Relaxed structures: ScCuHfS4

In ScCuHfS4, every Sc atom was replaced by Y, La or Bi. Each began in the structure of ScCuHfS4, and the atoms and the lattice relaxed within its symmetry.

ScCuHfS4 (Imma), relaxed in PBEsol:
{"group": "Imma", "cell": {"a": 7.257, "b": 7.267, "c": 10.29}, "sites": [["Cu", "4e", 0, 0.25, 0.6211], ["Hf", "4c", 0.25, 0.25, 0.25], ["S", "8h", 0, 0.0055, 0.2497], ["S", "8i", 0.2455, 0.25, 0.0055], ["Sc", "4a", 0, 0, 0]]}

YCuHfS4 (Imma), relaxed in PBEsol:
{"group": "Imma", "cell": {"a": 7.343, "b": 7.497, "c": 10.563}, "sites": [["Cu", "4e", 0, 0.25, 0.6233], ["Hf", "4c", 0.25, 0.25, 0.25], ["S", "8h", 0, 0.0113, 0.256], ["S", "8i", 0.2418, 0.25, 0.4884], ["Y", "4a", 0, 0, 0]]}

LaCuHfS4 (Imma), unstable to distortion according to a learned potential, relaxed in PBEsol:
{"group": "Imma", "cell": {"a": 7.41, "b": 7.763, "c": 10.882}, "sites": [["Cu", "4e", 0, 0.25, 0.6197], ["Hf", "4c", 0.25, 0.25, 0.25], ["La", "4a", 0, 0, 0], ["S", "8h", 0, 0.0178, 0.2606], ["S", "8i", 0.2308, 0.25, 0.4808]]}

BiCuHfS4 (Imma), relaxed in PBEsol:
{"group": "Imma", "cell": {"a": 7.399, "b": 7.496, "c": 10.819}, "sites": [["Bi", "4a", 0, 0, 0], ["Cu", "4e", 0, 0.25, 0.624], ["Hf", "4c", 0.25, 0.25, 0.25], ["S", "8h", 0, 0.0112, 0.256], ["S", "8i", 0.2286, 0.25, 0.4826]]}

YCuHfS4 (Imma), held on the lattice of ScCuHfS4, relaxed in r2SCAN:
{"group": "Imma", "cell": {"a": 7.342, "b": 7.343, "c": 10.402}, "sites": [["Cu", "4e", 0, 0.25, 0.6236], ["Hf", "4c", 0.25, 0.25, 0.25], ["S", "8h", 0, 0.0101, 0.2566], ["S", "8i", 0.2412, 0.25, 0.4901], ["Y", "4a", 0, 0, 0]]}

YCuHfS4 (Imma), held on the lattice of ScCuHfS4, relaxed in PBEsol:
{"group": "Imma", "cell": {"a": 7.257, "b": 7.267, "c": 10.29}, "sites": [["Cu", "4e", 0, 0.25, 0.6248], ["Hf", "4c", 0.25, 0.25, 0.25], ["S", "8h", 0, 0.0087, 0.2572], ["S", "8i", 0.2397, 0.25, 0.491], ["Y", "4a", 0, 0, 0]]}
